Crystal record: Ta3VS7Se (P3m1)

Ta3VS7Se was modelled from Ta3NbS7Se (P3m1; itself made from TaS2 by substitution) by replacing Nb by V.

Method
We optimised the atoms and lattice with plane-wave PBE+D3(BJ) in our DFT code, keeping the symmetry. We then ran the hybrid HSE06 (our DFT code) on the result.

Computing times, on virtual CPUs of a shared Intel Xeon (Granite Rapids) server
Method | k-points | One run
PBE+D3(BJ) (our DFT code) | 11×11×1 | 2.5 min on 1 CPU
HSE06 (our DFT code) | 6×6×1 | 7 min on 4 CPUs
One run is the wall time to compute the 12-atom cell from scratch, at fixed geometry with those k-points, plus any analysis of its bands, orbitals and charges, which differs between methods.

The density of states is a broadened average over interpolated bands, and can be 20% or more from the value at the Fermi level itself. The orbitals' densities at the program's own Fermi level add up to more than the PBE+D3(BJ) density of states. Two such values in three are over 10% too low, and some by half. The formation energy's elemental references include the S8 molecule. Bulk Ta3VS7Se was computed with parallel spins. At its relaxed geometry under PBE+D3(BJ), the lower of two antiparallel starts ends within 15 meV per magnetic atom, so the true order is left open.

Properties
Property | PBE+D3(BJ) | HSE06
Formation energy (eV/atom) | −1.080 | n/a
Spin moment per atom (μB) | 0.07 | 0.13
Volume per atom (Å³) | 18.10 | n/a
Density of states within 0.4 eV of E_F (states/eV per atom) | 0.63 | n/a

It has no band gap in PBE+D3(BJ), and the states at the Fermi level are mainly Ta d and S p. Local-orbital PBE in the program CP2K has no result, as it didn't converge within the allowed steps.

Structure
The crystal is trigonal (P3m1). Its primitive cell in POSCAR format:
Ta3VS7Se
1.0
-3.2875 0 0
1.6437 -2.8471 0
0 0 23.2016
S Se V Ta
7 1 1 3
Direct
0.3333 0.6667 0.0563
0 0 0.3068
0.3333 0.6667 0.1915
0.3333 0.6667 0.5662
0 0 0.8042
0 0 0.9394
0.3333 0.6667 0.6897
0 0 0.4488
0.6667 0.3333 0.628
0.6667 0.3333 0.1239
0.6667 0.3333 0.3734
0.6667 0.3333 0.8718